Relaxed structures: WMoS4

In WMoS4, every W atom was replaced by Ti, Nb, Re or Pt. Each began in the structure of WMoS4, and the atoms and the lattice relaxed within its symmetry.

TiMoS4 (P-6m2), held on the lattice of WMoS4, relaxed in PBE+D3(BJ) (VASP):
{"group": "P-6m2", "cell": {"a": 3.151, "c": 12.099}, "sites": [["Mo", "1b", 0, 0, 0.5], ["S", "2g", 0, 0, 0.1278], ["S", "2h", "1/3", "2/3", 0.3708], ["Ti", "1c", "1/3", "2/3", 0]]}
